Relaxed structures: CaIrB

Films of CaIrB were cut with (100) or (110) faces. Each has the bulk's composition, and bare surfaces. Indices refer to the conventional cell of the ordered crystal (C2/m). The in-plane lattice was held at the bulk's, and all atoms relaxed.

The (100) surface of CaIrB (C2/m), 10.5 Å film, relaxed in r2SCAN:
36
Lattice="6.9229 0 0 0 8.9023 0 0 0 22.3193" pbc="T T F"
Ir 0.959 0 6.645
Ir 2.72 4.451 6.645
B 5.906 0 6.807
B 4.696 4.451 6.806
Ca 3.584 1.699 7.621
Ca 0.096 2.752 7.622
Ca 0.096 6.15 7.622
Ca 3.584 7.204 7.621
B 1.427 0 8.538
B 2.253 4.451 8.539
Ir 6.136 0 8.76
Ir 4.467 4.451 8.759
B 4.601 0 10.02
B 6.002 4.451 10.019
Ir 2.589 0 10.158
Ir 1.091 4.451 10.158
Ca 0.109 1.757 11.16
Ca 3.57 2.695 11.16
Ca 3.57 6.207 11.16
Ca 0.109 7.146 11.16
Ir 4.552 0 12.162
Ir 6.05 4.451 12.161
B 2.54 0 12.3
B 1.139 4.451 12.3
Ir 1.005 0 13.559
Ir 2.674 4.451 13.56
B 5.714 0 13.781
B 4.888 4.451 13.78
Ca 3.557 1.699 14.698
Ca 0.122 2.752 14.698
Ca 0.122 6.15 14.698
Ca 3.557 7.204 14.698
B 1.235 0 15.512
B 2.445 4.451 15.513
Ir 6.182 0 15.675
Ir 4.421 4.451 15.674

The (100) surface of CaIrB (C2/m), 10.5 Å film, relaxed in PBEsol:
36
Lattice="6.8677 0 0 0 8.8119 0 0 0 22.3193" pbc="T T F"
Ir 0.96 0 6.635
Ir 2.689 4.406 6.634
B 5.856 0 6.809
B 4.661 4.406 6.81
Ca 3.556 1.685 7.639
Ca 0.093 2.721 7.639
Ca 0.093 6.091 7.639
Ca 3.556 7.127 7.639
B 1.418 0 8.528
B 2.232 4.406 8.528
Ir 6.099 0 8.763
Ir 4.418 4.406 8.763
B 4.577 0 10.036
B 5.941 4.406 10.036
Ir 2.565 0 10.155
Ir 1.086 4.406 10.155
Ca 0.108 1.739 11.16
Ca 3.542 2.667 11.16
Ca 3.542 6.145 11.16
Ca 0.108 7.073 11.16
Ir 4.519 0 12.164
Ir 5.998 4.406 12.164
B 2.507 0 12.283
B 1.143 4.406 12.284
Ir 0.985 0 13.557
Ir 2.666 4.406 13.556
B 5.666 0 13.791
B 4.852 4.406 13.791
Ca 3.528 1.685 14.68
Ca 0.123 2.721 14.68
Ca 0.123 6.091 14.68
Ca 3.528 7.127 14.68
B 1.228 0 15.51
B 2.423 4.406 15.51
Ir 6.124 0 15.685
Ir 4.395 4.406 15.685

The (110) surface of CaIrB (C2/m), 10.9 Å film, relaxed in r2SCAN:
24
Lattice="6.9229 0.0116 0 -0.045 5.6582 0 0 0 22.4648" pbc="T T F"
Ir 5.988 2.896 6.6
Ca 3.518 4.715 6.818
B 0.984 2.724 6.889
Ca 0.016 5.617 7.52
Ir 2.615 1.915 7.648
B 4.764 1.904 7.761
B 2.295 0.686 9.211
Ir 4.45 0.622 9.267
Ca 0.034 2.566 9.522
Ca 3.468 3.361 10.148
B 5.982 5.528 10.285
Ir 1.059 5.357 10.502
Ir 5.989 4.187 11.963
B 1.066 4.015 12.18
Ca 3.625 0.524 12.317
Ca 0.136 1.307 12.943
Ir 2.643 3.263 13.198
B 4.798 3.2 13.254
B 2.329 1.981 14.703
Ir 4.478 1.97 14.816
Ca 0.109 3.915 14.944
B 6.109 1.161 15.575
Ca 3.53 4.829 15.647
Ir 1.105 0.989 15.865

The (110) surface of CaIrB (C2/m), 10.9 Å film, relaxed in PBEsol:
24
Lattice="6.8677 -0.0013 0 -0.0551 5.6231 0 0 0 22.4648" pbc="T T F"
Ir 5.888 2.934 6.628
B 0.935 2.765 6.895
Ca 3.421 4.743 6.854
Ca 0.013 0.005 7.544
Ir 2.571 1.952 7.646
B 4.705 1.917 7.794
B 2.235 0.72 9.194
Ir 4.372 0.627 9.283
Ca 0.013 2.577 9.527
Ca 3.428 3.348 10.158
B 5.878 5.475 10.317
Ir 1.022 5.338 10.486
Ir 5.952 4.133 11.979
B 1.096 3.996 12.148
Ca 3.601 0.5 12.307
Ca 0.149 1.272 12.937
Ir 2.657 3.221 13.182
B 4.794 3.128 13.27
B 2.324 1.93 14.671
Ir 4.459 1.896 14.819
Ca 0.148 3.844 14.921
B 6.094 1.083 15.57
Ca 3.553 4.728 15.611
Ir 1.142 0.914 15.837
